Relaxed structures: Hf2Ta2V3C7

The amount of Ti in Hf2Ta2V3C7 was varied, by putting it in place of one V atom (site 3 of 3) in cells of 42 and 28 atoms. In each cell the atoms and the lattice relaxed.

Ti substituting for V (site 3 of 3) in Hf2Ta2V3C7 (R3m), 11.1% Ti, relaxed in r2SCAN:
42
Lattice="0.0008 -5.3981 0.0004 4.6753 2.6984 0.0004 -1.5563 0.8985 17.6594" pbc="T T T"
C 0 -3.609 1.276
C 1.568 -0.894 1.276
C 3.108 1.804 1.276
Ti 0.001 -1.8 2.48
V 3.118 -1.799 2.476
V 1.558 0.898 2.476
C 1.574 -2.708 3.664
C 0.001 0.017 3.664
C 3.103 -0.01 3.664
Hf 0.001 -3.596 5.04
Hf 1.557 -0.902 5.04
Hf 3.119 1.797 5.036
C 0 -1.799 6.417
C 3.118 -1.801 6.405
C 1.56 0.899 6.404
V 1.565 -2.703 7.585
V -0.003 -0.004 7.585
V 3.12 0.004 7.585
C 0.002 -3.6 8.727
C 1.561 -0.901 8.727
C 3.118 1.798 8.728
Ta 0.001 -1.8 9.988
Ta 3.118 -1.801 9.988
Ta 1.56 0.899 9.988
C 1.561 -2.7 11.292
C 0.002 -0.001 11.292
C 3.118 -0.002 11.292
Hf 0.002 -3.6 12.708
Hf 1.56 -0.901 12.708
Hf 3.119 1.798 12.713
C 0.003 -1.801 14.049
C 1.559 0.898 14.05
C 3.119 -1.799 14.05
V 1.554 -2.696 15.207
V 0.007 0.002 15.206
V 3.119 -0.008 15.207
C 0.003 -3.6 16.384
C 1.561 -0.901 16.384
C 3.119 1.797 16.369
Ta 1.563 0.899 17.649
Ta 3.119 3.594 17.649
Ta 0.001 -1.8 17.651

Ti substituting for V (site 3 of 3) in Hf2Ta2V3C7 (R3m), 11.1% Ti, relaxed in PBEsol:
42
Lattice="0.0007 -5.3622 0.0004 4.6442 2.6805 0.0004 -1.5461 0.8927 17.5511" pbc="T T T"
C 0 -3.586 1.277
C 1.558 -0.888 1.277
C 3.086 1.793 1.278
Ti 0 -1.788 2.463
V 3.097 -1.788 2.461
V 1.548 0.893 2.46
C 1.565 -2.691 3.634
C 0.001 0.018 3.634
C 3.081 -0.01 3.634
Hf 0.001 -3.572 5.005
Hf 1.546 -0.896 5.005
Hf 3.099 1.785 5.004
C 0.001 -1.788 6.382
C 3.097 -1.788 6.37
C 1.549 0.893 6.369
V 1.553 -2.684 7.535
V 0 -0.001 7.534
V 3.097 0.001 7.535
C 0.002 -3.576 8.661
C 1.55 -0.895 8.661
C 3.097 1.787 8.662
Ta 0.001 -1.788 9.927
Ta 3.098 -1.789 9.928
Ta 1.549 0.893 9.927
C 1.55 -2.682 11.225
C 0.002 0 11.224
C 3.098 -0.002 11.225
Hf 0.002 -3.576 12.631
Hf 1.55 -0.895 12.631
Hf 3.098 1.786 12.634
C 0.002 -1.789 13.974
C 3.098 -1.788 13.975
C 1.549 0.892 13.975
V 1.545 -2.679 15.116
V 0.006 0.001 15.116
V 3.098 -0.006 15.116
C 0.003 -3.576 16.276
C 1.55 -0.895 16.276
C 3.098 1.786 16.262
Ta 0 -1.787 17.545
Ta 1.553 0.894 17.544
Ta 3.098 3.57 17.544

Ti substituting for V (site 3 of 3) in Hf2Ta2V3C7 (R3m), 16.7% Ti, relaxed in r2SCAN:
28
Lattice="-3.1203 0 0 1.5601 -2.7022 0 1.5601 -0.9007 35.3457" pbc="T T T"
C -1.56 -0.901 1.221
Ti 0 -1.801 2.494
C 1.56 -2.702 3.711
Hf -1.56 -0.901 5.1
C 0 -1.801 6.459
V 1.56 -2.702 7.624
C -1.56 -0.901 8.777
Ta 0 -1.801 10.034
C 1.56 -2.702 11.334
Hf -1.56 -0.901 12.755
C 0 -1.801 14.096
V 1.56 -2.702 15.241
C -1.56 -0.901 16.429
Ta 0 -1.801 17.705
C 1.56 -2.702 18.979
V -1.56 -0.901 20.148
C 0 -1.801 21.315
Hf 1.56 -2.702 22.681
C -1.56 -0.901 24.052
V 0 -1.801 25.238
C 1.56 -2.702 26.372
Ta -1.56 -0.901 27.631
C 0 -1.801 28.939
Hf 1.56 -2.702 30.353
C -1.56 -0.901 31.686
V 0 -1.801 32.861
C 1.56 -2.702 34.01
Ta -1.56 -0.901 35.269

Ti substituting for V (site 3 of 3) in Hf2Ta2V3C7 (R3m), 16.7% Ti, relaxed in PBEsol:
28
Lattice="-3.0997 0 0 1.5498 -2.6844 0 1.5498 -0.8948 35.1234" pbc="T T T"
C -1.55 -0.895 1.221
Ti 0 -1.79 2.476
C 1.55 -2.684 3.684
Hf -1.55 -0.895 5.065
C 0 -1.79 6.425
V 1.55 -2.684 7.575
C -1.55 -0.895 8.711
Ta 0 -1.79 9.973
C 1.55 -2.684 11.266
Hf -1.55 -0.895 12.677
C 0 -1.79 14.02
V 1.55 -2.684 15.151
C -1.55 -0.895 16.318
Ta 0 -1.79 17.594
C 1.55 -2.684 18.87
V -1.55 -0.895 20.02
C 0 -1.79 21.171
Hf 1.55 -2.684 22.536
C -1.55 -0.895 23.905
V 0 -1.79 25.073
C 1.55 -2.684 26.193
Ta -1.55 -0.895 27.457
C 0 -1.79 28.757
Hf 1.55 -2.684 30.161
C -1.55 -0.895 31.497
V 0 -1.79 32.654
C 1.55 -2.684 33.789
Ta -1.55 -0.895 35.051
